CsRbBi2F8 (C2)

CsRbBi2F8 was modelled from CsAsF4 (C2) by replacing 50% of the Cs by Rb in an ordered pattern, then replacing As by Bi.

How was it computed?
The geometry is from PBEsol (our DFT code, 420 eV cutoff) under symmetry constraints. Single-point runs followed with the hybrid HSE06 (our DFT code). Values from the machine-learned potential SevenNet-l3i5+D3(BJ) follow a separate relaxation.

Computing times, on virtual CPUs of a shared AMD EPYC server
Method | k-points | One run
PBEsol (our DFT code) | 6×6×3 | 60 s on 1 CPU
r2SCAN (our DFT code) | 6×6×3 | 44 s on 1 CPU
TASK (VASP) | 6×6×3 | not given
PBE0 (VASP) | 3×3×2 | not given
HSE06 (our DFT code) | 3×3×2 | 56 s on 1 CPU
HSE06+BSE (VASP) | 5×5×3 | not given
SevenNet-l3i5+D3(BJ) | n/a | under 1 s on 1 CPU
One run is the wall time to compute the 12-atom cell from scratch, at fixed geometry with those k-points, plus any analysis of its bands, orbitals and charges, which differs between methods. The time of a method with +BSE in its name includes its semilocal bands and screening, but not the run whose gap it borrows.

An atom moved by 1.0 Å as the cell relaxed, so its bonds may not be those that it was built with. The cell's proportions changed by 41% as it relaxed. The relaxed crystal lies within 0.1 Å of the higher symmetry C2/m. In a test of crystals so near a higher symmetry, about one in twenty had stopped over 1 meV per atom short of its minimum. Spin-orbit coupling is left out of the properties listed below, though the crystal holds Bi.

Where are the atoms?
The crystal is monoclinic (C2). Its primitive cell in extended XYZ format, in Å:
12
Lattice="0 -4.1703 0 2.219 2.0852 7.2574 -7.1724 0 0.9978" pbc="T T T"
F -4.073 -0.371 6.611
F -0.262 -2.455 6.062
F -4.692 -0.37 2.193
F -0.88 -2.456 1.645
F -3.121 -2.474 3.724
F 0.439 -0.387 3.342
F -5.392 -2.472 4.914
F -1.833 -0.389 4.531
Bi -4.28 -0.369 4.382
Bi -0.673 -2.454 3.873
Rb 0 -0.371 0
Cs -3.586 -2.456 0.499

What does the calculation predict?
Band gap (eV): PBEsol gives 4.62, HSE06 gives 6.10
Formation energy (eV/atom): PBEsol gives −2.565, SevenNet-l3i5+D3(BJ) gives −2.670
Volume per atom (Å³): PBEsol gives 18.86, SevenNet-l3i5+D3(BJ) gives 19.27
Bulk modulus (GPa): PBEsol gives 46, SevenNet-l3i5+D3(BJ) gives 32

In PBEsol the gap is direct; the valence edge is mainly F p and Bi s; the conduction edge is mainly Bi p. Excitons were added by the Bethe-Salpeter equation (HSE06+BSE, in VASP), on PBEsol bands moved rigidly to the gap of HSE06. In tests, such excitons' binding energies lay up to 35% above those of published calculations. The ions are held still. In a polar crystal their screening weakens the real binding, at times severalfold if it is well under 1 eV. The equation's k-mesh and limited bands can put its refractive index 5% off, or 10% near the absorption edge. HSE06's gap is often 1 to 3 eV too narrow in a wide-gap crystal, and about 1 eV in a thin film, which puts the excitons too low by as much, and an index up to 15% too high. In HSE06+BSE, the lowest direct exciton's binding energy is 1.38 eV, the lowest bright exciton's energy is 4.73 eV and the mean refractive index at 589 nm is 1.79. The binding energy counts from the smallest direct gap, and that exciton is dark or weak.

What is known of its stability?
At 0 K, PBEsol finds no imaginary vibration at the zone centre, though r2SCAN in our DFT code finds it unstable, with imaginary vibration at the zone centre (down to 54i cm⁻¹).